Tl4Ga4S6TeSe (Cm)

This crystal was built from In2Ga2S3Te (Pm; itself made from InS by substitution) by replacing In by Tl, then replacing 50% of the Te by Se in an ordered pattern.

Method
Structure relaxed by r2SCAN in the program VASP. Relaxed separately: the hybrid HSE06 (VASP) and PBEsol (GPAW).

Computing times, on virtual CPUs of a shared Intel Xeon server
Method | k-points | One run
r2SCAN (VASP) | 5×5×5 | not given
r2SCAN (GPAW) | 5×5×5 | 16 min on 8 CPUs
PBEsol (GPAW) | 5×5×5 | 5 min on 8 CPUs
mTASK (VASP) | 5×5×5 | not given
HSE06 (VASP) | 2×2×2 | not given
B1WC (VASP) | 3×3×3 | not given
One run is the wall time to compute the 16-atom cell from scratch, at fixed geometry with those k-points, plus any analysis of its bands, orbitals and charges, which differs between methods. Semilocal runs correct the energies, forces and stresses of HSE06 (VASP) for a coarse k-mesh, and a single run's time leaves them out.

Spin-orbit coupling is left out of the properties listed below, though the crystal holds Te and Tl. The formation energy's elemental references include the S8 molecule. The HSE06 k-mesh is coarse, which can put its gap about 0.1 eV off.

Properties
Property | Method and value
Band gap (eV) | r2SCAN gives 0.86, HSE06 gives 1.53, PBEsol gives 0.46
Formation energy (eV/atom) | r2SCAN gives −0.401, HSE06 gives −0.359, PBEsol gives −0.333
Volume per atom (Å³) | r2SCAN gives 25.03, HSE06 gives 26.14, PBEsol gives 23.48
Harmonic-mean electron mass (m_e) | r2SCAN gives 0.363, PBEsol gives 0.207

In r2SCAN the gap is indirect; the valence edge is mainly Te p and Se p.

Stability
At 0 K, the machine-learned potential PET-OMAD-S finds no imaginary vibration in a supercell of 64 atoms.

Structure
The crystal is monoclinic (Cm). Its primitive cell in POSCAR format:
Tl4Ga4S6TeSe
1.0
-4.953 3.9055 -0.0372
4.953 3.9055 0.0372
-0.0837 -3.9055 -10.3527
S Ga Tl Se Te
6 4 4 1 1
Direct
0.9656 0.3608 0.8264
0.4685 0.8658 0.8342
0.6532 0.7078 0.3538
0.146 0.2006 0.3538
0.3869 0.2787 0.6662
0.8876 0.7793 0.6662
0.7544 0.3783 0.6327
0.26 0.8792 0.6392
0.8677 0.9953 0.8623
0.3669 0.4946 0.8623
0.7391 0.1559 0.395
0.2547 0.6518 0.4065
0.0826 0.0375 0.1064
0.5689 0.5238 0.1064
0.5446 0.1019 0.1465
0.0536 0.5886 0.1422